RuPdGe2 (Pmn21)

This crystal was built from RuNiGe2 (Pmn21; itself made from NiGe by substitution) by replacing Ni by Pd.

We optimised the atoms and lattice with plane-wave PBEsol in VASP, keeping the symmetry. For comparison we relaxed it with the machine-learned potential SevenNet-l3i5.

Computing times, on virtual CPUs of a shared server
Method | k-points | One run
PBEsol (VASP) | 11×6×6 | 3.4 min on 2 CPUs
SevenNet-l3i5 | n/a | 1 s on 1 CPU
One run is the wall time to compute the 8-atom cell from scratch, at fixed geometry with those k-points, plus any analysis of its bands, orbitals and charges, which differs between methods.

The crystal is orthorhombic (Pmn21). Its primitive cell in JSON:
{"lattice_angstrom": [[3.2007, 0.0, 0.0], [0.0, 5.7369, 0.0], [0.0, 0.0, 6.5503]], "species": ["Pd", "Pd", "Ge", "Ge", "Ge", "Ge", "Ru", "Ru"], "fractional": [[0.5, 0.2461, 0.3007], [0.0, 0.7539, 0.8007], [0.5, 0.0617, 0.9406], [0.0, 0.4452, 0.0578], [0.5, 0.5548, 0.5578], [0.0, 0.9383, 0.4406], [0.0, 0.2527, 0.7009], [0.5, 0.7473, 0.2009]]}

At 0 K, SevenNet-l3i5 finds no imaginary vibration in a supercell of 16 atoms.

Property | Method and value
Formation energy (eV/atom) | PBEsol gives −0.417, SevenNet-l3i5 gives −0.355
Volume per atom (Å³) | PBEsol gives 15.03, SevenNet-l3i5 gives 15.72
Bulk modulus (GPa) | SevenNet-l3i5 gives 134

It has no band gap in PBEsol.